Relaxed structures: Bi2Te2S

One point defect at a time was put into Bi2Te2S: S vacancy; Te-on-Bi antisite (6-fold site). The perfect cell has 30 atoms. Its lattice was held, and the atoms relaxed.

A neutral S vacancy in Bi2Te2S (P-1), 30-atom cell, relaxed in PBEsol:
29
Lattice="-6.2142 4.32 0.0172 -6.2131 -8.6384 0.0165 3.6349 0.0003 11.7385" pbc="T T T"
S -11.486 -3.464 0.48
S -5.353 1.33 0.509
S -4.909 -3.25 0.569
Bi -5.96 -5.483 1.678
Bi -6.017 -0.993 1.712
Bi -5.867 3.274 2.288
Te -2.848 -1.025 2.564
Te -9.037 -5.374 2.727
Te -9.08 -1.17 2.653
Te -5.939 -7.47 4.64
Bi -2.838 -3.226 4.603
Te -5.949 1.018 4.58
Te -5.945 -3.255 4.677
Bi -2.809 1.064 4.785
Bi -9.013 -3.241 4.879
Bi -5.87 -1.109 7.031
Bi 0.35 -1.079 6.96
Bi -5.888 -5.356 7.087
Te -2.767 -5.329 7.207
Te -2.756 -1.136 7.179
Te -2.757 3.211 7.233
Te 0.37 -3.174 9.116
Te -5.888 -3.194 9.167
Te 0.322 0.974 9.16
Bi -2.836 -7.313 9.718
Bi -2.841 0.828 9.737
Bi -2.756 -3.25 10.027
S -3.906 -5.358 11.182
S -3.898 -1.141 11.187

A neutral Te-on-Bi antisite (6-fold site) in Bi2Te2S (P-1), 30-atom cell, spin-polarized, relaxed in PBEsol:
30
Lattice="-6.2142 4.32 0.0172 -6.2131 -8.6384 0.0165 3.6349 0.0003 11.7385" pbc="T T T"
S -11.082 -3.243 0.533
S -4.906 -3.237 0.486
S -4.853 1.089 0.483
Bi -5.952 -5.395 1.712
Bi -5.94 -1.068 1.702
Bi -5.937 3.234 1.727
Te -9.063 -5.401 2.734
Te -9.076 -1.077 2.728
Te -2.87 -1.084 2.712
Te -5.95 -7.624 4.636
Te -5.95 -3.234 4.584
Te -5.95 1.138 4.634
Bi -9.044 -3.236 4.84
Bi -2.835 -3.242 4.825
Bi -2.834 1.077 4.822
Bi -5.955 -5.406 6.94
Bi -5.939 -1.072 6.948
Te 0.271 -1.082 6.977
Te -2.833 -5.402 7.241
Te -2.847 -1.083 7.239
Te -2.819 3.239 7.22
Te 0.277 -3.149 9.021
Te 0.296 0.987 9.014
Te -5.943 -3.243 9.072
Bi -2.831 -7.572 10.026
Bi -2.909 -3.232 9.985
Bi -2.849 1.093 10.009
S -3.93 -5.419 11.241
S -3.937 -1.046 11.238
S 2.302 -1.083 11.254
